Hexagonal WMoSi2 from first principles

The starting structure is that of MoC (P-6m2), with C replaced by Si and half of the Mo replaced by W in one ordered arrangement.

Structure relaxed by r2SCAN in our DFT code. Relaxed separately: PBEsol (our DFT code).

Computing times, on virtual CPUs of a shared AMD EPYC server
Method | k-points | One run
r2SCAN (our DFT code) | 14×14×5 | 24 s on 1 CPU
PBEsol (our DFT code) | 14×14×5 | 18 s on 1 CPU
SCAN (GPAW) | 14×14×5 | not given
HSE06 (our DFT code) | 11×11×4 | 48 s on 2 CPUs
RPA@r2SCAN (VASP) | n/a | not given
PBEsol+DMFT (w2dynamics) | 24×24×10 | not given
One run is the wall time to compute the 4-atom cell from scratch, at fixed geometry with those k-points, plus any analysis of its bands, orbitals and charges, which differs between methods. The RPA's time for a cell covers about twenty starts of its program, on the primitive cell and several k-meshes, which count as one run. DMFT's k-points and times are for primitive cells, which can have fewer atoms, and one run covers its bands and all the iterations of its loop.

The plasma energy is the unscreened one, from the bands' slopes on the Fermi surface, which was sampled on a fine grid of its own, and not on the k-mesh. It is not the plasmon's energy, which is shifted by transitions between bands. Among metals that have been measured, Drude fits to optical data mostly come within 10% of such values for simple and noble metals. They are up to about 40% lower for transition metals and their compounds, and lower still for strongly correlated ones. The mean over directions is a root mean square. Spin-orbit coupling can matter with W: in tests on metals with 5d elements, it lowered the plasma energy by 5% typically and 17% at most. The resistivity is only the part that phonons cause in a perfect, ordered crystal, by the Boltzmann equation with harmonic phonons and no thermal expansion. ABINIT's is scaled to our DFT code's PBEsol plasma energy. In tests, half of 74 compounds measured 1.1 to 2 times r2SCAN's value, or 1.2 to 2.1 times PBEsol's, in part from their defects. A quarter measured more, carbides often several times as much, and a few about a third less than was computed. Spin-orbit coupling is left out, and can matter with W: in tests with Ta, W, Re, Ir and Pt, leaving it out put the resistivity 4 to 36% low. The mean over directions is the inverse of the mean conductivity, and is near a polycrystal's value.

Method | Formation energy (eV/atom) | Volume per atom (Å³) | Resistivity from phonons at 300 K (mean over directions), in μΩ cm | Drude plasma energy (mean over directions), in eV
r2SCAN | −0.153 | 14.79 | 16.3 | 3.79
PBEsol | −0.248 | 14.59 | 15.6 | 3.80

It has no band gap in r2SCAN, and the states at the Fermi level are mainly Mo d and W d. It has none in HSE06 either. Dynamical mean-field theory (PBEsol+DMFT in w2dynamics; U = 3.2 eV and J = 0.53 eV on Mo d) describes the paramagnet at 600 K. Such results depend on U and J. The paramagnet is a Fermi liquid. It has a mass enhancement of 1.1 and no large unscreened d moment.

At 0 K, r2SCAN finds no imaginary vibration in a supercell of 200 atoms. The RPA's numerical error is about 5 meV per atom in a crystal with a clear gap and 15 in one without, or at times three times that, so it doesn't resolve smaller differences. In RPA@r2SCAN (VASP), at the r2SCAN geometry, this crystal's formation energy from the elements is −0.131 eV/atom.

{"space_group": "P-6m2 (No. 187)", "abc_angstrom": [3.128, 3.128, 6.984], "angles": [90, 90, 120], "sites": [["Si", "2g", 0, 0, 0.2523], ["Mo", "1f", 0.6667, 0.3333, 0.5], ["W", "1e", 0.6667, 0.3333, 0]]}